Computed properties of C6H14Fe2N4O4Se2 (P-1)

C6H14Fe2N4O4Se2 was derived from C6H14Fe2N4O4S2 (P-1) by replacing S by Se.

HSE06+D3: hybrid DFT (VASP), gave the structure
r2SCAN+D3(BJ): meta-GGA DFT (our DFT code), relaxed for itself

Computing times, on virtual CPUs of a shared Intel Xeon server
Method | k-points | One run
HSE06+D3 (VASP) | 3×2×2 | not given
r2SCAN+D3(BJ) (our DFT code) | 4×3×2 | 2.3 min on 1 CPU
mTASK (VASP) | 4×3×2 | not given
r2SCAN+rVV10 (VASP) | 4×3×2 | not given
HISS (our DFT code) | 3×2×2 | 4.1 min on 1 CPU
One run is the wall time to compute the 32-atom cell from scratch, at fixed geometry with those k-points, plus any analysis of its bands, orbitals and charges, which differs between methods. Semilocal runs correct the energies, forces and stresses of HSE06+D3 (VASP) and HISS (our DFT code) for a coarse k-mesh, and a single run's time leaves them out.

The properties listed below are for a state with no moment on Fe. The formation energy's elemental references include diamond-cubic C. HSE06+D3 (VASP): In tests on layered crystals, this functional mostly had a layer's own lattice within 1%, but put the layers 2 to 3% too far apart. The HSE06+D3 k-mesh is coarse, which can put its gap about 0.05 eV off.

The crystal is triclinic, P-1 (No. 2), with a = 5.249 Å, b = 7.440 Å, c = 9.437 Å, α = 79.8°, β = 86.8°, γ = 82.1°. Its sites are H 2i (0.255, 0.243, 0.315), 2i (0.060, 0.064, 0.352), 2i (0.968, 0.385, 0.101), 2i (0.817, 0.186, 0.133), 2i (0.163, 0.165, 0.941), 2i (0.245, 0.995, 0.093), 2i (0.391, 0.199, 0.060); C 2i (0.066, 0.206, 0.300), 2i (0.999, 0.237, 0.143), 2i (0.211, 0.143, 0.055); N 2i (0.257, 0.207, 0.631), 2i (0.206, 0.618, 0.259); O 2i (0.413, 0.079, 0.659), 2i (0.347, 0.623, 0.158); Se 2i (0.184, 0.644, 0.592); Fe 2i (0.016, 0.370, 0.615).

Property | Method and value
Band gap (eV) | HSE06+D3 gives 2.43, r2SCAN+D3(BJ) gives 1.69
Formation energy (eV/atom) | r2SCAN+D3(BJ) gives −0.215
Volume per atom (Å³) | HSE06+D3 gives 11.22, r2SCAN+D3(BJ) gives 10.93
Harmonic-mean hole mass (m_e) | HSE06+D3 gives 2.47, r2SCAN+D3(BJ) gives 2.34

mTASK in the program VASP disagrees on the harmonic-mean hole mass, giving 3.66 m_e.

At 0 K, rVV10 in our DFT code finds no imaginary vibration at the zone centre.